Relaxed structures: W2MoReS8

A uniaxial stress strained W2MoReS8 along [100]. Positive strain is tensile. Indices refer to the conventional cell of the ordered crystal (Imm2). On the hexagonal axes of the simpler crystal in which Mo and Re aren't told apart, [100] is of the type <11-20>. The atoms and the rest of the lattice relaxed, so that the only stress is the imposed one.

W2MoReS8 (Imm2), relaxed in PBE+D3(BJ) (VASP):
{"group": "Imm2", "cell": {"a": 3.138, "b": 24.195, "c": 5.463}, "sites": [["Mo", "2b", 0, 0.5, 0.315], ["Re", "2a", 0, 0, 0.3527], ["S", "4d", 0, 0.0672, 0.6681], ["S", "4d", 0, 0.1847, 0.3328], ["S", "4d", 0, 0.3153, 0.3335], ["S", "4d", 0, 0.4376, 0.6656], ["W", "4d", 0, 0.2499, 0.6661]]}

W2MoReS8 (Imm2), -1.2% uniaxial strain along [100], relaxed in PBE+D3(BJ) (VASP):
{"group": "Imm2", "cell": {"a": 3.1, "b": 24.268, "c": 5.475}, "sites": [["Mo", "2b", 0, 0.5, 0.3139], ["Re", "2a", 0, 0, 0.3532], ["S", "4d", 0, 0.0675, 0.6668], ["S", "4d", 0, 0.1847, 0.3341], ["S", "4d", 0, 0.3153, 0.3349], ["S", "4d", 0, 0.4375, 0.6641], ["W", "4d", 0, 0.2499, 0.6666]]}

W2MoReS8 (Imm2), -2.4% uniaxial strain along [100], relaxed in PBE+D3(BJ) (VASP):
{"group": "Imm2", "cell": {"a": 3.063, "b": 24.334, "c": 5.487}, "sites": [["Mo", "2b", 0, 0.5, 0.3129], ["Re", "2a", 0, 0, 0.3536], ["S", "4d", 0, 0.0678, 0.6655], ["S", "4d", 0, 0.1846, 0.3353], ["S", "4d", 0, 0.3153, 0.3362], ["S", "4d", 0, 0.4375, 0.6627], ["W", "4d", 0, 0.2499, 0.667]]}

W2MoReS8 (Imm2), -3.6% uniaxial strain along [100], relaxed in PBE+D3(BJ) (VASP):
{"group": "Imm2", "cell": {"a": 3.025, "b": 24.395, "c": 5.499}, "sites": [["Mo", "2b", 0, 0.5, 0.3122], ["Re", "2a", 0, 0, 0.3541], ["S", "4d", 0, 0.068, 0.6643], ["S", "4d", 0, 0.1846, 0.3363], ["S", "4d", 0, 0.3154, 0.3374], ["S", "4d", 0, 0.4375, 0.6616], ["W", "4d", 0, 0.2499, 0.6672]]}

W2MoReS8 (Imm2), -3.6% uniaxial strain along [100], other dimensions held, relaxed in PBE+D3(BJ) (VASP):
{"group": "Imm2", "cell": {"a": 3.025, "b": 24.197, "c": 5.462}, "sites": [["Mo", "2b", 0, 0.5, 0.6868], ["Re", "2a", 0, 0, 0.6467], ["S", "4d", 0, 0.0686, 0.3351], ["S", "4d", 0, 0.1839, 0.6642], ["S", "4d", 0, 0.316, 0.6631], ["S", "4d", 0, 0.4367, 0.3378], ["W", "4d", 0, 0.2499, 0.333]]}
